Relaxed structures: InGaPSb

In InGaPSb, every Ga atom was replaced by B or Al. Each began in the structure of InGaPSb, and the atoms and the lattice relaxed within its symmetry.

InAlPSb (R3m), held on the lattice of InGaPSb, relaxed in PBE (Quantum ESPRESSO):
{"group": "R3m", "cell": {"a": 4.286, "c": 21.424}, "sites": [["Al", "3a", 0, 0, 0.0071], ["In", "3a", 0, 0, 0.4911], ["P", "3a", 0, 0, 0.3701], ["Sb", "3a", 0, 0, 0.8816]]}
